Relaxed structures: BaF2

Biaxial strain was applied to BaF2 in the (110) plane. Positive strain is tensile. The atoms and the rest of the lattice relaxed, so that the only stress is the imposed one.

BaF2 (Fm-3m), relaxed in optB88-vdW (VASP):
{"group": "Fm-3m", "cell": {"a": 6.192}, "sites": [["Ba", "4a", 0, 0, 0], ["F", "8c", 0.25, 0.25, 0.25]]}

BaF2 (Fm-3m), -1.6% biaxial strain in the (110) plane, relaxed in r2SCAN (VASP):
{"group": "Immm", "cell": {"a": 4.305, "b": 4.44, "c": 6.088}, "sites": [["Ba", "2a", 0, 0, 0], ["F", "4j", 0, 0.5, 0.2464]]}

BaF2 (Fm-3m), -1.6% biaxial strain in the (110) plane, relaxed in PBEsol (Quantum ESPRESSO):
{"group": "Immm", "cell": {"a": 4.29, "b": 4.425, "c": 6.066}, "sites": [["Ba", "2a", 0, 0, 0], ["F", "4j", 0, 0.5, 0.2464]]}

BaF2 (Fm-3m), -1.6% biaxial strain in the (110) plane, relaxed in optB88-vdW (VASP):
{"group": "Immm", "cell": {"a": 4.308, "b": 4.446, "c": 6.093}, "sites": [["Ba", "2a", 0, 0, 0], ["F", "4j", 0, 0.5, 0.2463]]}

BaF2 (Fm-3m), -0.8% biaxial strain in the (110) plane, relaxed in r2SCAN (VASP):
{"group": "Immm", "cell": {"a": 4.34, "b": 4.407, "c": 6.137}, "sites": [["Ba", "2a", 0, 0, 0], ["F", "4j", 0, 0.5, 0.2483]]}

BaF2 (Fm-3m), -0.8% biaxial strain in the (110) plane, relaxed in PBEsol (Quantum ESPRESSO):
{"group": "Immm", "cell": {"a": 4.324, "b": 4.392, "c": 6.116}, "sites": [["Ba", "2a", 0, 0, 0], ["F", "4j", 0, 0.5, 0.2483]]}

BaF2 (Fm-3m), -0.8% biaxial strain in the (110) plane, relaxed in optB88-vdW (VASP):
{"group": "Immm", "cell": {"a": 4.343, "b": 4.412, "c": 6.142}, "sites": [["Ba", "2a", 0, 0, 0], ["F", "4j", 0, 0.5, 0.2482]]}

BaF2 (Fm-3m), +0.8% biaxial strain in the (110) plane, relaxed in r2SCAN (VASP):
{"group": "Immm", "cell": {"a": 4.342, "b": 4.41, "c": 6.236}, "sites": [["Ba", "2a", 0, 0, 0], ["F", "4j", 0, 0.5, 0.2484]]}

BaF2 (Fm-3m), +0.8% biaxial strain in the (110) plane, relaxed in PBEsol (Quantum ESPRESSO):
{"group": "Immm", "cell": {"a": 4.327, "b": 4.394, "c": 6.214}, "sites": [["Ba", "2a", 0, 0, 0], ["F", "4j", 0, 0.5, 0.2484]]}

BaF2 (Fm-3m), +0.8% biaxial strain in the (110) plane, relaxed in optB88-vdW (VASP):
{"group": "Immm", "cell": {"a": 4.345, "b": 4.413, "c": 6.241}, "sites": [["Ba", "2a", 0, 0, 0], ["F", "4j", 0, 0.5, 0.2483]]}

BaF2 (Fm-3m), +1.6% biaxial strain in the (110) plane, relaxed in r2SCAN (VASP):
{"group": "Immm", "cell": {"a": 4.311, "b": 4.445, "c": 6.286}, "sites": [["Ba", "2a", 0, 0, 0], ["F", "4j", 0, 0.5, 0.2469]]}

BaF2 (Fm-3m), +1.6% biaxial strain in the (110) plane, relaxed in PBEsol (Quantum ESPRESSO):
{"group": "Immm", "cell": {"a": 4.296, "b": 4.429, "c": 6.264}, "sites": [["Ba", "2a", 0, 0, 0], ["F", "4j", 0, 0.5, 0.247]]}

BaF2 (Fm-3m), +1.6% biaxial strain in the (110) plane, relaxed in optB88-vdW (VASP):
{"group": "Immm", "cell": {"a": 4.313, "b": 4.448, "c": 6.291}, "sites": [["Ba", "2a", 0, 0, 0], ["F", "4j", 0, 0.5, 0.2467]]}

BaF2 (Fm-3m), +1.6% biaxial strain in the (110) plane, other dimensions held, relaxed in r2SCAN (VASP):
{"group": "Immm", "cell": {"a": 4.375, "b": 4.445, "c": 6.286}, "sites": [["Ba", "2a", 0, 0, 0], ["F", "4j", 0, 0.5, 0.2485]]}

BaF2 (Fm-3m), +1.6% biaxial strain in the (110) plane, other dimensions held, relaxed in PBEsol (Quantum ESPRESSO):
{"group": "Immm", "cell": {"a": 4.359, "b": 4.429, "c": 6.264}, "sites": [["Ba", "2a", 0, 0, 0], ["F", "4j", 0, 0.5, 0.2486]]}

BaF2 (Fm-3m), +1.6% biaxial strain in the (110) plane, other dimensions held, relaxed in optB88-vdW (VASP):
{"group": "Immm", "cell": {"a": 4.378, "b": 4.448, "c": 6.291}, "sites": [["Ba", "2a", 0, 0, 0], ["F", "4j", 0, 0.5, 0.2485]]}
